Computed properties of HgIn4P4S (R3m)

The starting structure is a calculated one, made by putting other elements into a structure from the Materials Project or the Crystallography Open Database and relaxing it with the learned potential PET-OMat.

How was it computed?
We optimised the atoms and lattice with plane-wave HSE06 in our DFT code, keeping the symmetry. For comparison we relaxed it with r2SCAN (our DFT code).

Computing times, on virtual CPUs of a shared AMD EPYC server
Method | k-points | One run
HSE06 (our DFT code) | 7×7×7 | 59 s on 12 CPUs
HSE06 (VASP) | 4×4×4 | not given
r2SCAN (our DFT code) | 7×7×7 | 91 s on 1 CPU
revTPSS (VASP) | 7×7×7 | not given
HLE17 (VASP) | 7×7×7 | not given
N12-SX (VASP) | 4×4×4 | not given
One run is the wall time to compute the 10-atom cell from scratch, at fixed geometry with those k-points, plus any analysis of its bands, orbitals and charges, which differs between methods. Semilocal runs correct the energies, forces and stresses of HSE06 (VASP) for a coarse k-mesh, and a single run's time leaves them out.

Spin-orbit coupling is left out of the properties listed below, though the crystal holds Hg. The formation energy's elemental references include orthorhombic P and the S8 molecule.

Where are the atoms?
data_HgIn4P4S
_symmetry_space_group_name_H-M 'R3m'
_symmetry_Int_Tables_number 160
_cell_length_a 4.174
_cell_length_b 4.174
_cell_length_c 51.21
_cell_angle_alpha 90
_cell_angle_beta 90
_cell_angle_gamma 120
loop_
_atom_site_label
_atom_site_fract_x
_atom_site_fract_y
_atom_site_fract_z
P1 0 0 0.9519
P2 0 0 0.7525
P3 0 0 0.5523
P4 0 0 0.1524
S1 0 0 0.3545
In1 0 0 0.8026
In2 0 0 0.6024
In3 0 0 0.4031
In4 0 0 0.2025
Hg1 0 0 0.0002

What does the calculation predict?
Band gap (eV): HSE06 gives 1.13, r2SCAN gives 0.76
Formation energy (eV/atom): HSE06 gives −0.332, r2SCAN gives −0.363
Volume per atom (Å³): HSE06 gives 25.75, r2SCAN gives 25.81

In HSE06 the gap is direct; the valence edge is mainly P p; the conduction edge is mainly In s and P s. LDA in the program VASP disagrees on the band gap, giving 0.19 eV. Local-orbital LDA in the program SIESTA disagrees on the band gap, giving 0.28 eV.

What is known of its stability?
At 0 K, PBEsol in our DFT code finds no imaginary vibration at the zone centre.